Computed properties of SbNbS4 (Cmmm)

The starting structure is that of IrO2 (P4_2/mnm), with Ir replaced by equal parts of Sb and Nb and O replaced by S in one ordered arrangement.

How was it computed?
Structure relaxed by PBEsol in a DFT program. Relaxed separately: the machine-learned potential SevenNet-0.

Computing times, on virtual CPUs of a shared Intel Xeon (Granite Rapids) server
Method | k-points | One run
PBEsol | 6×6×10 | 54 s on 1 CPU
r2SCAN | 6×6×10 | 1.9 min on 1 CPU
HSE06 | 3×3×6 | 3 min on 1 CPU
SevenNet-0 | n/a | under 1 s on 1 CPU
One run is the wall time to compute the 6-atom cell from scratch, at fixed geometry with those k-points, plus any analysis of its bands, orbitals and charges, which differs between methods.

A machine-learned potential finds that this structure, once disturbed, distorts and gains at least 41 meV per atom. The density of states is a broadened average over interpolated bands, and can be 20% or more from the value at the Fermi level itself. The formation energy's elemental references include the S8 molecule.

What does the calculation predict?
Method | Formation energy (eV/atom) | Volume per atom (Å³) | Density of states at E_F (states/eV per atom)
PBEsol | −0.486 | 22.51 | 0.30
SevenNet-0 | −0.462 | 23.90 | n/a

It has no band gap in PBEsol, and the states at the Fermi level are mainly S p and Nb d.

What is known of its stability?
At 0 K, SevenNet-0 finds it unstable, with imaginary vibration at the zone centre (down to 81i cm⁻¹).

Where are the atoms?
Orthorhombic, Cmmm (No. 65), with a = 8.586 Å, b = 8.643 Å, c = 3.640 Å
S 4g (0.282, 0, 0), 4j (0, 0.189, 1/2)
Nb 2a (0, 0, 0)
Sb 2c (0, 1/2, 1/2)